Monoclinic Fe2TeSeS2 from first principles

This crystal was modelled from FeTeS (Pmn21; itself made from FeS2 by substitution) by making a 1 + 1 superlattice of Te and Se (001) planes (on the ordered crystal's own axes).

How was it computed?
We optimised the atoms and lattice with plane-wave PBEsol in Quantum ESPRESSO, keeping the symmetry. We then ran G0W0@PBEsol (VASP) on the result. For comparison we relaxed it with the machine-learned potential MACE-MPA-0.

Computing times, on virtual CPUs of a shared server
Method | k-points | One run
PBEsol (Quantum ESPRESSO) | 8×6×5 | 2.3 min on 2 CPUs
mBJ (VASP) | 8×6×5 | not given
G0W0@PBEsol (VASP) | 4×3×2 | not given
MACE-MPA-0 | n/a | under 1 s on 1 CPU
One run is the wall time to compute the 6-atom cell from scratch, at fixed geometry with those k-points, plus any analysis of its bands, orbitals and charges, which differs between methods.

The G0W0@PBEsol k-mesh misses a band edge, which was reached by a step of 0.38 eV along the PBEsol bands. The properties listed below are for a state with no moment on Fe. Spin-orbit coupling is left out of the properties listed below, though the crystal holds Te. The formation energy's elemental references include the S8 molecule.

Where are the atoms?
data_Fe2TeSeS2
_symmetry_space_group_name_H-M 'Pm'
_symmetry_Int_Tables_number 6
_cell_length_a 4.699
_cell_length_b 3.531
_cell_length_c 5.653
_cell_angle_alpha 90
_cell_angle_beta 91.83
_cell_angle_gamma 90
loop_
_atom_site_label
_atom_site_fract_x
_atom_site_fract_y
_atom_site_fract_z
S1 0.9698 0.5 0.8676
S2 0.0282 0 0.3617
Fe1 0.7798 0.5 0.496
Fe2 0.2261 0 0.0103
Se1 0.5307 0.5 0.1331
Te1 0.4653 0 0.6313

What does the calculation predict?
Band gap (eV): PBEsol gives 0.21, G0W0@PBEsol gives 0.54
Formation energy (eV/atom): PBEsol gives −0.445, MACE-MPA-0 gives −0.297
Volume per atom (Å³): PBEsol gives 15.62, MACE-MPA-0 gives 15.97
Bulk modulus (GPa): MACE-MPA-0 gives 96

What is known of its stability?
At 0 K, MACE-MPA-0 finds it unstable, with imaginary vibration in a supercell of 24 atoms (down to 28i cm⁻¹).